Relaxed structures: BaCaMnCoO5

A uniaxial stress strained BaCaMnCoO5 along [001]. Positive strain is tensile. The atoms and the rest of the lattice relaxed, so that the only stress is the imposed one.

BaCaMnCoO5 (I4/mmm), spin-polarized, relaxed in r2SCAN (VASP):
{"group": "I4/mmm", "cell": {"a": 5.477, "c": 14.905}, "sites": [["Ba", "4c", 0, 0.5, 0], ["Ca", "4d", 0, 0.5, 0.25], ["Co", "4e", 0, 0, 0.1298], ["Mn", "4e", 0, 0, 0.3693], ["O", "2a", 0, 0, 0], ["O", "2b", 0, 0, 0.5], ["O", "16m", 0.2445, 0.2445, 0.3521]]}

BaCaMnCoO5 (I4/mmm), -1% uniaxial strain along [001], spin-polarized, relaxed in r2SCAN (VASP):
{"group": "I4/mmm", "cell": {"a": 5.491, "c": 14.627}, "sites": [["Ba", "4c", 0, 0.5, 0], ["Ca", "4d", 0, 0.5, 0.25], ["Co", "4e", 0, 0, 0.1311], ["Mn", "4e", 0, 0, 0.3683], ["O", "2a", 0, 0, 0], ["O", "2b", 0, 0, 0.5], ["O", "16m", 0.2443, 0.2443, 0.352]]}

BaCaMnCoO5 (I4/mmm), -1% uniaxial strain along [001], spin-polarized, relaxed in PBEsol (VASP) (doubtful):
{"group": "I4/mmm", "cell": {"a": 5.398, "c": 14.464}, "sites": [["Ba", "4c", 0, 0.5, 0], ["Ca", "4d", 0, 0.5, 0.25], ["Co", "4e", 0, 0, 0.1293], ["Mn", "4e", 0, 0, 0.3683], ["O", "2a", 0, 0, 0], ["O", "2b", 0, 0, 0.5], ["O", "16m", 0.2481, 0.2481, 0.3533]]}

BaCaMnCoO5 (I4/mmm), +1% uniaxial strain along [001], spin-polarized, relaxed in r2SCAN (VASP):
{"group": "I4/mmm", "cell": {"a": 5.476, "c": 14.923}, "sites": [["Ba", "4c", 0, 0.5, 0], ["Ca", "4d", 0, 0.5, 0.25], ["Co", "4e", 0, 0, 0.1297], ["Mn", "4e", 0, 0, 0.3693], ["O", "2a", 0, 0, 0], ["O", "2b", 0, 0, 0.5], ["O", "16m", 0.2445, 0.2445, 0.3521]]}

BaCaMnCoO5 (I4/mmm), +1% uniaxial strain along [001], spin-polarized, relaxed in PBEsol (VASP) (doubtful):
{"group": "I4/mmm", "cell": {"a": 5.368, "c": 14.756}, "sites": [["Ba", "4c", 0, 0.5, 0], ["Ca", "4d", 0, 0.5, 0.25], ["Co", "4e", 0, 0, 0.1291], ["Mn", "4e", 0, 0, 0.3698], ["O", "2a", 0, 0, 0], ["O", "2b", 0, 0, 0.5], ["O", "16m", 0.2489, 0.2489, 0.3532]]}

BaCaMnCoO5 (I4/mmm), +2% uniaxial strain along [001], spin-polarized, relaxed in r2SCAN (VASP):
{"group": "I4/mmm", "cell": {"a": 5.468, "c": 15.07}, "sites": [["Ba", "4c", 0, 0.5, 0], ["Ca", "4d", 0, 0.5, 0.25], ["Co", "4e", 0, 0, 0.1291], ["Mn", "4e", 0, 0, 0.3698], ["O", "2a", 0, 0, 0], ["O", "2b", 0, 0, 0.5], ["O", "16m", 0.2446, 0.2446, 0.3521]]}

BaCaMnCoO5 (I4/mmm), +2% uniaxial strain along [001], spin-polarized, relaxed in PBEsol (VASP) (doubtful):
{"group": "I4/mmm", "cell": {"a": 5.355, "c": 14.903}, "sites": [["Ba", "4c", 0, 0.5, 0], ["Ca", "4d", 0, 0.5, 0.25], ["Co", "4e", 0, 0, 0.129], ["Mn", "4e", 0, 0, 0.3704], ["O", "2a", 0, 0, 0], ["O", "2b", 0, 0, 0.5], ["O", "16m", 0.2492, 0.2492, 0.3532]]}

BaCaMnCoO5 (I4/mmm), +2% uniaxial strain along [001], other dimensions held, spin-polarized, relaxed in r2SCAN (VASP):
{"group": "I4/mmm", "cell": {"a": 5.499, "c": 15.07}, "sites": [["Ba", "4c", 0, 0.5, 0], ["Ca", "4d", 0, 0.5, 0.25], ["Co", "4e", 0, 0, 0.129], ["Mn", "4e", 0, 0, 0.3698], ["O", "2a", 0, 0, 0], ["O", "2b", 0, 0, 0.5], ["O", "16m", 0.2443, 0.2443, 0.3522]]}

BaCaMnCoO5 (I4/mmm), +2% uniaxial strain along [001], other dimensions held, spin-polarized, relaxed in PBEsol (VASP) (doubtful):
{"group": "I4/mmm", "cell": {"a": 5.379, "c": 14.903}, "sites": [["Ba", "4c", 0, 0.5, 0], ["Ca", "4d", 0, 0.5, 0.25], ["Co", "4e", 0, 0, 0.1284], ["Mn", "4e", 0, 0, 0.3704], ["O", "2a", 0, 0, 0], ["O", "2b", 0, 0, 0.5], ["O", "16m", 0.2488, 0.2488, 0.3534]]}
